Computed properties of MgCdHgZnO4 (Cm)

This crystal was built from MgCd2ZnO4 (Cm; itself made from ZnO by substitution) by replacing 50% of the Cd by Hg in an ordered pattern.

We optimised the atoms and lattice with plane-wave r2SCAN in our DFT code, keeping the symmetry. We then ran the hybrid HSE06 (Quantum ESPRESSO) on the result. For comparison we relaxed it with PBEsol (our DFT code).

Computing times, on virtual CPUs of a shared AMD EPYC server
Method | k-points | One run
r2SCAN (our DFT code) | 8×8×4 | 95 s on 1 CPU
PBEsol (our DFT code) | 8×8×4 | 64 s on 1 CPU
SCAN (VASP) | 8×8×4 | not given
MN15-L (VASP) | 8×8×4 | not given
B3LYP (VASP) | 4×4×3 | not given
HSE06 (Quantum ESPRESSO) | 4×4×3 | not given
One run is the wall time to compute the 8-atom cell from scratch, at fixed geometry with those k-points, plus any analysis of its bands, orbitals and charges, which differs between methods.

Spin-orbit coupling is left out of the properties listed below, though the crystal holds Hg.

The crystal is monoclinic (Cm). Its primitive cell in JSON:
{"lattice_angstrom": [[5.5994, -1.6787, 0.019], [5.5994, 1.6787, 0.019], [-0.9982, 0.0, 5.9895]], "species": ["O", "O", "O", "O", "Mg", "Zn", "Hg", "Cd"], "fractional": [[0.5699, 0.5699, 0.1539], [0.0582, 0.0582, 0.7169], [0.8263, 0.8263, 0.9783], [0.2898, 0.2898, 0.4143], [0.7479, 0.7479, 0.2468], [0.0028, 0.0028, 0.0046], [0.4978, 0.4978, 0.4746], [0.2574, 0.2574, 0.7606]]}

At 0 K, r2SCAN finds no imaginary vibration at the zone centre.

Band gap (eV): r2SCAN gives 0.21, HSE06 gives 1.00, PBEsol gives 0.00
Formation energy (eV/atom): r2SCAN gives −1.454, PBEsol gives −1.324
Volume per atom (Å³): r2SCAN gives 14.08, PBEsol gives 14.02
Bulk modulus (GPa): PBEsol gives 111

The r2SCAN gap is so narrow that the bands may be crossed or inverted. The hybrid B3LYP in the program VASP disagrees on the band gap, giving 1.51 eV.